KGe6 (Cmcm)

This crystal was derived from NaSi6 (Cmcm) by replacing Si by Ge, then replacing Na by K.

r2SCAN: meta-GGA DFT (our DFT code), gave the structure
PET-OMat-S: machine-learned potential, relaxed for itself

Computing times, on virtual CPUs of a shared AMD EPYC server
Method | k-points | One run
r2SCAN (our DFT code) | 9×9×3 | 91 s on 2 CPUs
r2SCAN (GPAW) | 9×9×3 | not given
r2SCAN (VASP) | 9×9×3 | not given
r2SCAN (our DFT code, second run) | 9×9×3 | 51 s on 2 CPUs
HISS (our DFT code) | 9×9×3 | 75 s on 16 CPUs
HSE06 (our DFT code) | 9×9×3 | 51 s on 16 CPUs
PET-OMat-S | n/a | under 1 s on 1 CPU
One run is the wall time to compute the 14-atom cell from scratch, at fixed geometry with those k-points, plus any analysis of its bands, orbitals and charges, which differs between methods.

The density of states is a broadened average over interpolated bands, and can be 20% or more from the value at the Fermi level itself.

Property | r2SCAN | PET-OMat-S
Formation energy (eV/atom) | −0.032 | −0.054
Volume per atom (Å³) | 23.13 | 24.57
Bulk modulus (GPa) | n/a | 41
Density of states within 0.4 eV of E_F (states/eV per atom) | 0.29 | n/a

It has no band gap in r2SCAN, and the states at the Fermi level are mainly Ge p and Ge s. It has none in HISS or HSE06 either.

At 0 K, PET-OMat-S finds no imaginary vibration in a supercell of 56 atoms.

The crystal is orthorhombic (Cmcm). Its primitive cell in extended XYZ format, in Å:
14
Lattice="2.0614 -5.934 0 2.0614 5.934 0 0 0 13.2376" pbc="T T T"
K 2.061 -3.52 3.309
K 2.061 3.52 9.928
Ge 2.061 -5.075 8.668
Ge 2.061 5.075 4.57
Ge 2.061 5.075 2.049
Ge 2.061 -5.075 11.189
Ge 2.061 -2.873 7.332
Ge 2.061 2.873 5.905
Ge 2.061 2.873 0.713
Ge 2.061 -2.873 12.524
Ge 2.061 -0.308 7.827
Ge 2.061 0.308 5.41
Ge 2.061 0.308 1.208
Ge 2.061 -0.308 12.029